Relaxed structures: LiCa2InO4

In LiCa2InO4, every In atom was replaced by Ga or Bi. Each began in the structure of LiCa2InO4, and the atoms and the lattice relaxed within its symmetry.

LiCa2BiO4 (P4/mmm), held on the lattice of LiCa2InO4, relaxed in PBE (Quantum ESPRESSO):
{"group": "P4/mmm", "cell": {"a": 4.086, "c": 6.469}, "sites": [["Bi", "1b", 0, 0, 0.5], ["Ca", "2h", 0.5, 0.5, 0.2069], ["Li", "1a", 0, 0, 0], ["O", "2e", 0, 0.5, 0.5], ["O", "2f", 0, 0.5, 0]]}
